Relaxed structures: K2Pb2AsSb

Films of K2Pb2AsSb with (11-20) faces were cut to different thicknesses. Each has the bulk's composition, and bare surfaces. Indices refer to the conventional cell of the ordered crystal (P3m1). The in-plane lattice was held at the bulk's, and all atoms relaxed.

The (11-20) surface of K2Pb2AsSb (P3m1), 4.4 Å film, relaxed in HSE06:
12
Lattice="12.7239 0 0 0 7.6825 0 0 0 15.2056" pbc="T T F"
K 0.414 3.53 5.003
K 5.27 0.909 6.193
Sb 3.506 3.737 6.327
Pb 1.988 6.332 6.707
As 12.179 1.404 7.238
Pb 10.356 7.135 7.473
Pb 10.356 3.293 7.732
As 12.179 5.246 7.968
Pb 1.988 2.491 8.499
Sb 3.506 7.578 8.878
K 5.27 4.751 9.012
K 0.414 7.371 10.202

The (11-20) surface of K2Pb2AsSb (P3m1), 4.4 Å film, relaxed in PBEsol:
12
Lattice="12.4247 0 0 0 7.6405 0 0 0 15.2056" pbc="T T F"
K 0.373 3.571 5.04
K 5.191 0.914 6.217
Sb 3.462 3.749 6.315
Pb 1.914 6.32 6.756
As 11.914 1.33 7.167
Pb 10.067 7.038 7.51
Pb 10.067 3.217 7.696
As 11.914 5.15 8.039
Pb 1.914 2.5 8.45
Sb 3.462 7.569 8.891
K 5.191 4.735 8.988
K 0.373 7.391 10.165

The (11-20) surface of K2Pb2AsSb (P3m1), 4.4 Å film, relaxed in r2SCAN:
12
Lattice="12.5111 0 0 0 7.7131 0 0 0 15.2056" pbc="T T F"
K 0.361 3.576 5.044
K 5.317 0.908 6.227
Sb 3.495 3.724 6.323
Pb 1.985 6.333 6.708
As 11.909 1.422 7.251
Pb 10.082 7.176 7.465
Pb 10.082 3.32 7.741
As 11.909 5.279 7.955
Pb 1.985 2.476 8.497
Sb 3.495 7.581 8.883
K 5.317 4.764 8.978
K 0.361 7.433 10.162

The (11-20) surface of K2Pb2AsSb (P3m1), 6.6 Å film, relaxed in HSE06:
18
Lattice="12.7239 0 0 0 7.6825 0 0 0 17.4112" pbc="T T F"
K 6.761 1.637 5.768
Sb 3.712 3.889 6.233
K 12.627 3.595 6.27
As 10.184 1.202 6.428
Pb 9.172 6.451 6.852
Pb 3.208 6.604 7.085
Sb 5.53 0.106 8.706
K 12.415 0.05 8.706
Pb 3.577 2.428 8.706
Pb 9.277 2.47 8.706
K 6.438 4.63 8.706
As 10.749 5.019 8.706
Pb 3.208 6.604 10.326
Pb 9.172 6.451 10.56
As 10.184 1.202 10.983
K 12.627 3.595 11.141
Sb 3.712 3.889 11.178
K 6.761 1.637 11.644

The (11-20) surface of K2Pb2AsSb (P3m1), 6.6 Å film, relaxed in PBEsol:
18
Lattice="12.4247 0 0 0 7.6405 0 0 0 17.4112" pbc="T T F"
K 6.616 1.729 5.685
Sb 3.65 3.875 6.262
As 9.943 1.164 6.433
K 12.242 3.59 6.351
Pb 8.721 6.451 6.882
Pb 3.376 6.622 7.13
Sb 5.787 0.155 8.706
Pb 3.581 2.348 8.706
Pb 8.931 2.32 8.706
K 6.326 4.543 8.706
As 10.263 4.948 8.706
K 12.052 7.587 8.706
Pb 3.376 6.622 10.282
Pb 8.721 6.451 10.529
As 9.943 1.164 10.978
K 12.242 3.59 11.06
Sb 3.65 3.875 11.149
K 6.616 1.729 11.726

The (11-20) surface of K2Pb2AsSb (P3m1), 6.6 Å film, relaxed in r2SCAN:
18
Lattice="12.5111 0 0 0 7.7131 0 0 0 17.4112" pbc="T T F"
K 6.642 1.633 5.748
Sb 3.67 3.911 6.231
K 12.4 3.63 6.267
As 10.04 1.197 6.432
Pb 8.984 6.483 6.845
Pb 3.139 6.628 7.087
K 12.244 0.043 8.706
Sb 5.466 0.106 8.706
Pb 3.509 2.441 8.706
Pb 9.111 2.457 8.706
K 6.358 4.651 8.706
As 10.546 5.043 8.706
Pb 3.139 6.628 10.324
Pb 8.984 6.483 10.566
As 10.04 1.197 10.979
K 12.4 3.63 11.144
Sb 3.67 3.911 11.181
K 6.642 1.633 11.664

The (11-20) surface of K2Pb2AsSb (P3m1), 8.8 Å film, relaxed in HSE06:
24
Lattice="12.7239 0 0 0 7.6825 0 0 0 19.6169" pbc="T T F"
K 6.268 1.076 5.741
K 12.348 3.943 6.14
Sb 3.33 3.265 6.549
As 9.709 1.869 6.702
Pb 9.206 6.949 7
K 6.597 4.187 7.63
Pb 2.853 5.979 7.588
K 12.704 0.838 8.32
As 11.147 5.709 8.607
Sb 5.48 7.174 8.691
Pb 3.664 1.783 9.066
Pb 9.568 3.323 9.14
Pb 9.568 7.165 10.477
Pb 3.664 5.624 10.551
Sb 5.48 3.333 10.926
As 11.147 1.868 11.01
K 12.704 4.679 11.297
K 6.597 0.345 11.987
Pb 2.853 2.138 12.029
Pb 9.206 3.108 12.617
As 9.709 5.711 12.915
Sb 3.33 7.106 13.068
K 12.348 0.102 13.477
K 6.268 4.917 13.876

The (11-20) surface of K2Pb2AsSb (P3m1), 8.8 Å film, relaxed in PBEsol:
24
Lattice="12.4247 0 0 0 7.6405 0 0 0 19.6169" pbc="T T F"
K 5.987 1.048 5.776
K 11.963 3.998 6.038
Sb 3.154 3.169 6.593
As 9.42 1.936 6.797
Pb 8.839 6.993 7.463
Pb 2.596 5.853 7.652
K 6.475 4.004 7.803
K 0.091 0.975 8.16
As 11.216 5.725 8.623
Sb 5.339 7.036 8.639
Pb 3.553 1.675 9.088
Pb 9.632 3.431 9.152
Pb 3.553 5.495 10.529
Pb 9.632 7.252 10.464
As 11.216 1.904 10.994
Sb 5.339 3.216 10.978
K 0.091 4.796 11.457
K 6.475 0.183 11.814
Pb 2.596 2.033 11.965
Pb 8.839 3.173 12.154
As 9.42 5.757 12.82
Sb 3.154 6.989 13.024
K 11.963 0.178 13.579
K 5.987 4.868 13.84

The (11-20) surface of K2Pb2AsSb (P3m1), 8.8 Å film, relaxed in r2SCAN:
24
Lattice="12.5111 0 0 0 7.7131 0 0 0 19.6169" pbc="T T F"
K 6.088 0.998 5.72
K 12.053 4.031 6.1
Sb 3.22 3.217 6.558
As 9.486 1.933 6.709
Pb 9.062 7.018 6.912
K 6.534 4.151 7.491
Pb 2.813 5.946 7.609
K 0.012 0.931 8.304
As 10.972 5.81 8.594
Sb 5.504 7.126 8.719
Pb 3.674 1.714 9.06
Pb 9.39 3.404 9.164
Pb 9.39 7.26 10.453
Pb 3.674 5.571 10.557
Sb 5.504 3.269 10.898
As 10.972 1.954 11.023
K 0.012 4.787 11.313
Pb 2.813 2.09 12.008
K 6.534 0.295 12.125
Pb 9.062 3.161 12.705
As 9.486 5.79 12.908
Sb 3.22 7.073 13.059
K 12.053 0.174 13.517
K 6.088 4.855 13.897
